Relaxed structures: CdSe

In CdSe, a fraction x of the Se atoms was replaced by Te. Every composition used one cell of 12 atoms with 6 of these sites, and the atoms and the lattice relaxed.

CdSe (R3m), relaxed in HSE06 (our DFT code):
{"group": "R3m", "cell": {"a": 4.347, "c": 31.909}, "sites": [["Cd", "3a", 0, 0, 0.0001], ["Cd", "3a", 0, 0, 0.5556], ["Cd", "3a", 0, 0, 0.7779], ["Se", "3a", 0, 0, 0.4721], ["Se", "3a", 0, 0, 0.6945], ["Se", "3a", 0, 0, 0.9166]]}

CdSe (started in R3m), relaxed in r2SCAN0 (our DFT code):
{"group": "Cm", "cell": {"a": 7.487, "b": 4.322, "c": 10.866, "beta": 103.27}, "sites": [["Cd", "2a", 0.222, 0, 0.6663], ["Cd", "2a", 0.4445, 0, 0.3333], ["Cd", "2a", 0.5, 0.5, 0.9999], ["Se", "2a", 0.0278, 0.5, 0.5838], ["Se", "2a", 0.0836, 0, 0.2504], ["Se", "2a", 0.3056, 0, 0.9168]]}

CdSe (started in R3m), relaxed in WC (SIESTA):
{"group": "Cm", "cell": {"a": 7.476, "b": 4.317, "c": 10.848, "beta": 103.28}, "sites": [["Cd", "2a", 0.0556, 0.5, 0.6668], ["Cd", "2a", 0.2778, 0.5, 0.3335], ["Cd", "2a", 0.5, 0.5, 0.0002], ["Se", "2a", 0.1943, 0.5, 0.0831], ["Se", "2a", 0.4166, 0.5, 0.7497], ["Se", "2a", 0.4721, 0, 0.4163]]}

Cd6TeSe5 (Cm), relaxed in HSE06 (our DFT code):
{"group": "Cm", "cell": {"a": 21.68, "b": 4.395, "c": 7.608, "beta": 96.71}, "sites": [["Cd", "2a", 0.0069, 0, 0.0012], ["Cd", "2a", 0.165, 0, 0.3891], ["Cd", "2a", 0.1687, 0.5, 0.8897], ["Cd", "2a", 0.3293, 0, 0.7628], ["Cd", "2a", 0.3301, 0.5, 0.2892], ["Cd", "2a", 0.4999, 0, 0.5012], ["Se", "2a", 0.0413, 0, 0.3501], ["Se", "2a", 0.0448, 0.5, 0.8454], ["Se", "2a", 0.2061, 0.5, 0.2385], ["Se", "2a", 0.2062, 0, 0.7333], ["Se", "2a", 0.375, 0, 0.4562], ["Te", "2a", 0.3761, 0.5, 0.9598]]}

Cd6TeSe5 (Cm), relaxed in r2SCAN0 (our DFT code):
{"group": "Cm", "cell": {"a": 21.56, "b": 4.37, "c": 7.566, "beta": 96.71}, "sites": [["Cd", "2a", 0.0071, 0, 0.0012], ["Cd", "2a", 0.1648, 0, 0.389], ["Cd", "2a", 0.1689, 0.5, 0.8899], ["Cd", "2a", 0.3292, 0, 0.7626], ["Cd", "2a", 0.3301, 0.5, 0.2893], ["Cd", "2a", 0.4999, 0, 0.5013], ["Se", "2a", 0.0412, 0, 0.3503], ["Se", "2a", 0.045, 0.5, 0.8453], ["Se", "2a", 0.2061, 0, 0.7332], ["Se", "2a", 0.2061, 0.5, 0.2386], ["Se", "2a", 0.3751, 0, 0.4561], ["Te", "2a", 0.3762, 0.5, 0.9598]]}

Cd3Te2Se (Cm), relaxed in HSE06 (our DFT code):
{"group": "Cm", "cell": {"a": 22.427, "b": 4.543, "c": 7.859, "beta": 96.65}, "sites": [["Cd", "2a", 0.1686, 0.5, 0.2221], ["Cd", "2a", 0.172, 0, 0.7256], ["Cd", "2a", 0.3285, 0.5, 0.6218], ["Cd", "2a", 0.3379, 0, 0.0995], ["Cd", "2a", 0.4966, 0, 0.4873], ["Cd", "2a", 0.4968, 0.5, 0.01], ["Se", "2a", 0.2925, 0, 0.7666], ["Se", "2a", 0.4584, 0, 0.15], ["Te", "2a", 0.1237, 0, 0.0414], ["Te", "2a", 0.1251, 0.5, 0.543], ["Te", "2a", 0.295, 0.5, 0.2619], ["Te", "2a", 0.4554, 0.5, 0.6545]]}

Cd3Te2Se (Cm), relaxed in PBEsol (our DFT code):
{"group": "Cm", "cell": {"a": 22.181, "b": 4.497, "c": 7.771, "beta": 96.62}, "sites": [["Cd", "2a", 0.1688, 0.5, 0.2223], ["Cd", "2a", 0.172, 0, 0.7259], ["Cd", "2a", 0.3284, 0.5, 0.6218], ["Cd", "2a", 0.338, 0, 0.099], ["Cd", "2a", 0.4966, 0, 0.4871], ["Cd", "2a", 0.4967, 0.5, 0.01], ["Se", "2a", 0.2925, 0, 0.7664], ["Se", "2a", 0.4584, 0, 0.1497], ["Te", "2a", 0.1237, 0, 0.0418], ["Te", "2a", 0.125, 0.5, 0.5433], ["Te", "2a", 0.2952, 0.5, 0.2617], ["Te", "2a", 0.4553, 0.5, 0.6545]]}

Cd3Te2Se (Cm), relaxed in r2SCAN (our DFT code):
{"group": "Cm", "cell": {"a": 22.401, "b": 4.542, "c": 7.846, "beta": 96.6}, "sites": [["Cd", "2a", 0.1688, 0.5, 0.2222], ["Cd", "2a", 0.172, 0, 0.7259], ["Cd", "2a", 0.3283, 0.5, 0.6216], ["Cd", "2a", 0.3381, 0, 0.0986], ["Cd", "2a", 0.4966, 0, 0.4873], ["Cd", "2a", 0.4967, 0.5, 0.0105], ["Se", "2a", 0.2925, 0, 0.7661], ["Se", "2a", 0.4585, 0, 0.15], ["Te", "2a", 0.1236, 0, 0.0418], ["Te", "2a", 0.1251, 0.5, 0.5434], ["Te", "2a", 0.2952, 0.5, 0.2612], ["Te", "2a", 0.4552, 0.5, 0.6548]]}

Cd3Te2Se (Cm), relaxed in r2SCAN0 (our DFT code):
{"group": "Cm", "cell": {"a": 22.308, "b": 4.519, "c": 7.815, "beta": 96.63}, "sites": [["Cd", "2a", 0.0033, 0, 0.9896], ["Cd", "2a", 0.0034, 0.5, 0.5125], ["Cd", "2a", 0.1619, 0.5, 0.9011], ["Cd", "2a", 0.1717, 0, 0.3783], ["Cd", "2a", 0.328, 0.5, 0.2743], ["Cd", "2a", 0.3313, 0, 0.7781], ["Se", "2a", 0.0415, 0.5, 0.8498], ["Se", "2a", 0.2075, 0.5, 0.2336], ["Te", "2a", 0.0447, 0, 0.3452], ["Te", "2a", 0.2048, 0, 0.7385], ["Te", "2a", 0.3749, 0, 0.457], ["Te", "2a", 0.3764, 0.5, 0.9585]]}

Cd3Te2Se (Cm), relaxed in WC (SIESTA):
{"group": "Cm", "cell": {"a": 22.207, "b": 4.513, "c": 7.791, "beta": 96.57}, "sites": [["Cd", "2a", 0.0031, 0, 0.9887], ["Cd", "2a", 0.0041, 0.5, 0.5132], ["Cd", "2a", 0.1621, 0.5, 0.903], ["Cd", "2a", 0.1715, 0, 0.3788], ["Cd", "2a", 0.3282, 0.5, 0.2742], ["Cd", "2a", 0.331, 0, 0.7765], ["Se", "2a", 0.0415, 0.5, 0.8505], ["Se", "2a", 0.2076, 0.5, 0.2353], ["Te", "2a", 0.0444, 0, 0.3443], ["Te", "2a", 0.2044, 0, 0.739], ["Te", "2a", 0.3754, 0, 0.456], ["Te", "2a", 0.376, 0.5, 0.9571]]}

Cd6Te5Se (Cm), relaxed in HSE06 (our DFT code):
{"group": "Cm", "cell": {"a": 22.68, "b": 4.59, "c": 7.947, "beta": 96.67}, "sites": [["Cd", "2a", 0.0027, 0, 0.0138], ["Cd", "2a", 0.0038, 0.5, 0.4893], ["Cd", "2a", 0.1596, 0, 0.3869], ["Cd", "2a", 0.1672, 0.5, 0.8883], ["Cd", "2a", 0.3312, 0.5, 0.2792], ["Cd", "2a", 0.335, 0, 0.7762], ["Se", "2a", 0.0407, 0, 0.3483], ["Te", "2a", 0.0418, 0.5, 0.8461], ["Te", "2a", 0.2053, 0.5, 0.2388], ["Te", "2a", 0.2086, 0, 0.732], ["Te", "2a", 0.3762, 0.5, 0.9618], ["Te", "2a", 0.3774, 0, 0.4556]]}

Cd6Te5Se (Cm), relaxed in r2SCAN0 (our DFT code):
{"group": "Cm", "cell": {"a": 22.563, "b": 4.564, "c": 7.904, "beta": 96.66}, "sites": [["Cd", "2a", 0.0027, 0, 0.0139], ["Cd", "2a", 0.004, 0.5, 0.489], ["Cd", "2a", 0.1594, 0, 0.3871], ["Cd", "2a", 0.1672, 0.5, 0.8883], ["Cd", "2a", 0.3311, 0.5, 0.2794], ["Cd", "2a", 0.3351, 0, 0.7761], ["Se", "2a", 0.0406, 0, 0.3483], ["Te", "2a", 0.0418, 0.5, 0.846], ["Te", "2a", 0.2052, 0.5, 0.2389], ["Te", "2a", 0.2087, 0, 0.732], ["Te", "2a", 0.3762, 0.5, 0.962], ["Te", "2a", 0.3776, 0, 0.4555]]}

CdTe (Cm), relaxed in HSE06 (our DFT code):
{"group": "Cm", "cell": {"a": 8.033, "b": 4.638, "c": 11.698, "beta": 103.23}, "sites": [["Cd", "2a", 0, 0, 0], ["Cd", "2a", 0.0554, 0.5, 0.6664], ["Cd", "2a", 0.2778, 0.5, 0.3332], ["Te", "2a", 0.1945, 0.5, 0.0836], ["Te", "2a", 0.4166, 0.5, 0.75], ["Te", "2a", 0.4721, 0, 0.4164]]}

CdTe (Cm), relaxed in PBEsol (our DFT code):
{"group": "Cm", "cell": {"a": 7.939, "b": 4.587, "c": 11.567, "beta": 103.23}, "sites": [["Cd", "2a", 0, 0, 0], ["Cd", "2a", 0.0556, 0.5, 0.6663], ["Cd", "2a", 0.2775, 0.5, 0.3331], ["Te", "2a", 0.1945, 0.5, 0.0837], ["Te", "2a", 0.4169, 0.5, 0.75], ["Te", "2a", 0.4719, 0, 0.4164]]}

CdTe (Cm), relaxed in r2SCAN (our DFT code):
{"group": "Cm", "cell": {"a": 8.024, "b": 4.635, "c": 11.691, "beta": 103.23}, "sites": [["Cd", "2a", 0.2225, 0, 0.6669], ["Cd", "2a", 0.4444, 0, 0.3337], ["Cd", "2a", 0.5, 0.5, 0], ["Te", "2a", 0.028, 0.5, 0.5836], ["Te", "2a", 0.0831, 0, 0.2499], ["Te", "2a", 0.3055, 0, 0.9164]]}

CdTe (Cm), relaxed in r2SCAN0 (our DFT code):
{"group": "Cm", "cell": {"a": 7.991, "b": 4.612, "c": 11.639, "beta": 103.23}, "sites": [["Cd", "2a", 0.2222, 0, 0.6669], ["Cd", "2a", 0.4447, 0, 0.3337], ["Cd", "2a", 0.5, 0.5, 0], ["Te", "2a", 0.0278, 0.5, 0.5836], ["Te", "2a", 0.0834, 0, 0.25], ["Te", "2a", 0.3054, 0, 0.9164]]}

CdTe (Cm), relaxed in WC (SIESTA):
{"group": "Cm", "cell": {"a": 7.965, "b": 4.602, "c": 11.579, "beta": 103.26}, "sites": [["Cd", "2a", 0, 0, 0.0002], ["Cd", "2a", 0.0559, 0.5, 0.6666], ["Cd", "2a", 0.2773, 0.5, 0.3331], ["Te", "2a", 0.1944, 0.5, 0.0833], ["Te", "2a", 0.4171, 0.5, 0.7499], ["Te", "2a", 0.4718, 0, 0.4164]]}
